Relaxed structures: CdHgSe2

Hydrostatic pressure was applied to CdHgSe2. The atoms and the lattice relaxed at each pressure.

CdHgSe2 (P4/mmm), unstable to distortion according to a learned potential, relaxed in r2SCAN (VASP):
{"group": "P4/mmm", "cell": {"a": 4.013, "c": 17.504}, "sites": [["Cd", "1b", 0, 0, 0.5], ["Cd", "2h", 0.5, 0.5, 0.3366], ["Hg", "1c", 0.5, 0.5, 0], ["Hg", "2g", 0, 0, 0.1688], ["Se", "1a", 0, 0, 0], ["Se", "1d", 0.5, 0.5, 0.5], ["Se", "2g", 0, 0, 0.3383], ["Se", "2h", 0.5, 0.5, 0.1735]]}

CdHgSe2 (P4/mmm), unstable to distortion according to a learned potential, relaxed in PBEsol (VASP):
{"group": "P4/mmm", "cell": {"a": 3.983, "c": 17.176}, "sites": [["Cd", "1b", 0, 0, 0.5], ["Cd", "2h", 0.5, 0.5, 0.3356], ["Hg", "1c", 0.5, 0.5, 0], ["Hg", "2g", 0, 0, 0.1682], ["Se", "1a", 0, 0, 0], ["Se", "1d", 0.5, 0.5, 0.5], ["Se", "2g", 0, 0, 0.337], ["Se", "2h", 0.5, 0.5, 0.1719]]}

CdHgSe2 (P4/mmm), at 0.5 GPa, relaxed in r2SCAN (VASP):
{"group": "P4/mmm", "cell": {"a": 4.005, "c": 17.435}, "sites": [["Cd", "1b", 0, 0, 0.5], ["Cd", "2h", 0.5, 0.5, 0.3365], ["Hg", "1c", 0.5, 0.5, 0], ["Hg", "2g", 0, 0, 0.1687], ["Se", "1a", 0, 0, 0], ["Se", "1d", 0.5, 0.5, 0.5], ["Se", "2g", 0, 0, 0.3381], ["Se", "2h", 0.5, 0.5, 0.1733]]}

CdHgSe2 (P4/mmm), at 0.5 GPa, relaxed in PBEsol (VASP):
{"group": "P4/mmm", "cell": {"a": 3.975, "c": 17.125}, "sites": [["Cd", "1b", 0, 0, 0.5], ["Cd", "2h", 0.5, 0.5, 0.3356], ["Hg", "1c", 0.5, 0.5, 0], ["Hg", "2g", 0, 0, 0.1681], ["Se", "1a", 0, 0, 0], ["Se", "1d", 0.5, 0.5, 0.5], ["Se", "2g", 0, 0, 0.3368], ["Se", "2h", 0.5, 0.5, 0.1718]]}

CdHgSe2 (P4/mmm), at 1 GPa, relaxed in r2SCAN (VASP):
{"group": "P4/mmm", "cell": {"a": 3.998, "c": 17.372}, "sites": [["Cd", "1b", 0, 0, 0.5], ["Cd", "2h", 0.5, 0.5, 0.3364], ["Hg", "1c", 0.5, 0.5, 0], ["Hg", "2g", 0, 0, 0.1685], ["Se", "1a", 0, 0, 0], ["Se", "1d", 0.5, 0.5, 0.5], ["Se", "2g", 0, 0, 0.3379], ["Se", "2h", 0.5, 0.5, 0.173]]}

CdHgSe2 (P4/mmm), at 1 GPa, relaxed in PBEsol (VASP):
{"group": "P4/mmm", "cell": {"a": 3.967, "c": 17.078}, "sites": [["Cd", "1b", 0, 0, 0.5], ["Cd", "2h", 0.5, 0.5, 0.3356], ["Hg", "1c", 0.5, 0.5, 0], ["Hg", "2g", 0, 0, 0.1681], ["Se", "1a", 0, 0, 0], ["Se", "1d", 0.5, 0.5, 0.5], ["Se", "2g", 0, 0, 0.3367], ["Se", "2h", 0.5, 0.5, 0.1716]]}

CdHgSe2 (P4/mmm), at 1.5 GPa, relaxed in r2SCAN (VASP):
{"group": "P4/mmm", "cell": {"a": 3.991, "c": 17.312}, "sites": [["Cd", "1b", 0, 0, 0.5], ["Cd", "2h", 0.5, 0.5, 0.3363], ["Hg", "1c", 0.5, 0.5, 0], ["Hg", "2g", 0, 0, 0.1684], ["Se", "1a", 0, 0, 0], ["Se", "1d", 0.5, 0.5, 0.5], ["Se", "2g", 0, 0, 0.3377], ["Se", "2h", 0.5, 0.5, 0.1728]]}

CdHgSe2 (P4/mmm), at 1.5 GPa, relaxed in PBEsol (VASP):
{"group": "P4/mmm", "cell": {"a": 3.959, "c": 17.031}, "sites": [["Cd", "1b", 0, 0, 0.5], ["Cd", "2h", 0.5, 0.5, 0.3355], ["Hg", "1c", 0.5, 0.5, 0], ["Hg", "2g", 0, 0, 0.168], ["Se", "1a", 0, 0, 0], ["Se", "1d", 0.5, 0.5, 0.5], ["Se", "2g", 0, 0, 0.3366], ["Se", "2h", 0.5, 0.5, 0.1715]]}
